Na2In3SnPb2 (Pmmm)

Na2In3SnPb2 was built from Na2In3Pb3 (Pmmm; itself made from NaPb3 by substitution) by replacing 33.3% of the Pb by Sn in an ordered pattern.

VASP relaxed the cell in PBE, with PBE PAW potentials (Na_pv, In_d, Sn_d, Pb_d), a 450 eV cutoff, Gaussian smearing of 0.1 eV. A copy was also relaxed with the machine-learned potential PET-OMat-S.

Computing times, on virtual CPUs of a shared server
Method | k-points | One run
PBE (VASP) | 8×8×4 | 4.6 min on 2 CPUs
r2SCAN (VASP) | 8×8×4 | 10 min on 6 CPUs
PET-OMat-S | n/a | under 1 s on 1 CPU
One run is the wall time to compute the 8-atom cell from scratch, at fixed geometry with those k-points, plus any analysis of its bands, orbitals and charges, which differs between methods.

The density of states is a broadened average over interpolated bands, and can be 20% or more from the value at the Fermi level itself.

The crystal is orthorhombic, Pmmm (No. 47), with a = 4.829 Å, b = 4.890 Å, c = 9.428 Å. Its sites are Na 2q (0, 0, 0.244); In 2t (1/2, 1/2, 0.241), 1b (1/2, 0, 0); Sn 1e (0, 1/2, 0); Pb 1d (1/2, 0, 1/2), 1g (0, 1/2, 1/2).

Property | PBE | PET-OMat-S
Formation energy (eV/atom) | −0.099 | −0.114
Volume per atom (Å³) | 27.83 | 27.74
Bulk modulus (GPa) | n/a | 32
Density of states within 0.4 eV of E_F (states/eV per atom) | 0.50 | n/a

It has no band gap in PBE.

At 0 K, PET-OMat-S finds no imaginary vibration in a supercell of 32 atoms.